Relaxed structures: LiTaO3

In LiTaO3, every Li atom was replaced by H, Na or K. Each began in the structure of LiTaO3, and the atoms and the lattice relaxed within its symmetry.

HTaO3 (R3c), unstable to distortion according to a learned potential, relaxed in PBE:
{"group": "R3c", "cell": {"a": 4.684, "c": 14.442}, "sites": [["H", "6a", 0, 0, 0.2549], ["O", "18b", 0.0194, 0.3517, 0.9213], ["Ta", "6a", 0, 0, 0.0095]]}

NaTaO3 (R3c), relaxed in PBE:
{"group": "R3c", "cell": {"a": 5.544, "c": 13.765}, "sites": [["Na", "6a", 0, 0, 0.2459], ["O", "18b", 0.0023, 0.4412, 0.26], ["Ta", "6a", 0, 0, 0.0023]]}
